Relaxed structures: AlPb2TaO6

In AlPb2TaO6, every Al atom was replaced by Ti, Fe, La or Bi. Each began in the structure of AlPb2TaO6, and the atoms and the lattice relaxed within its symmetry.

AlPb2TaO6 (Pmm2), relaxed in PBE (VASP):
{"group": "Pmm2", "cell": {"a": 3.986, "b": 7.907, "c": 3.989}, "sites": [["Al", "1c", 0.5, 0, 0.4599], ["O", "1a", 0, 0, 0.467], ["O", "1b", 0, 0.5, 0.4687], ["O", "1c", 0.5, 0, 0.9643], ["O", "1d", 0.5, 0.5, 0.9645], ["O", "2h", 0.5, 0.2468, 0.4664], ["Pb", "2g", 0, 0.2161, 0.9519], ["Ta", "1d", 0.5, 0.5, 0.4586]]}

FePb2TaO6 (Pmm2), spin-polarized, relaxed in PBE (VASP):
{"group": "Pmm2", "cell": {"a": 3.98, "b": 8.27, "c": 4.052}, "sites": [["Fe", "1c", 0.5, 0, 0.4441], ["O", "1a", 0, 0, 0.4774], ["O", "1b", 0, 0.5, 0.4957], ["O", "1c", 0.5, 0, 0.9698], ["O", "1d", 0.5, 0.5, 0.9819], ["O", "2h", 0.5, 0.2594, 0.5005], ["Pb", "2g", 0, 0.2189, 0.9003], ["Ta", "1d", 0.5, 0.5, 0.4492]]}

LaPb2TaO6 (Pmm2), unstable to distortion according to a learned potential, relaxed in PBE (VASP):
{"group": "Pmm2", "cell": {"a": 3.994, "b": 8.081, "c": 5.623}, "sites": [["La", "1c", 0.5, 0, 0.3598], ["O", "1a", 0, 0, 0.5574], ["O", "1b", 0, 0.5, 0.4944], ["O", "1c", 0.5, 0, 0.9629], ["O", "1d", 0.5, 0.5, 0.0994], ["O", "2h", 0.5, 0.273, 0.5476], ["Pb", "2g", 0, 0.225, 0.815], ["Ta", "1d", 0.5, 0.5, 0.4204]]}

BiPb2TaO6 (Pmm2), unstable to distortion according to a learned potential, relaxed in PBE (VASP):
{"group": "Pmm2", "cell": {"a": 3.952, "b": 8.046, "c": 5.557}, "sites": [["Bi", "1c", 0.5, 0, 0.3678], ["O", "1a", 0, 0, 0.5628], ["O", "1b", 0, 0.5, 0.492], ["O", "1c", 0.5, 0, 0.9643], ["O", "1d", 0.5, 0.5, 0.0872], ["O", "2h", 0.5, 0.2714, 0.5411], ["Pb", "2g", 0, 0.2269, 0.8254], ["Ta", "1d", 0.5, 0.5, 0.4125]]}

TiPb2TaO6 (Pmm2), held on the lattice of AlPb2TaO6, relaxed in PBE (VASP):
{"group": "Pmm2", "cell": {"a": 3.986, "b": 7.907, "c": 3.989}, "sites": [["O", "1a", 0, 0, 0.4621], ["O", "1b", 0, 0.5, 0.4622], ["O", "1c", 0.5, 0, 0.962], ["O", "1d", 0.5, 0.5, 0.962], ["O", "2h", 0.5, 0.249, 0.4621], ["Pb", "2g", 0, 0.2283, 0.9617], ["Ta", "1d", 0.5, 0.5, 0.4619], ["Ti", "1c", 0.5, 0, 0.462]]}
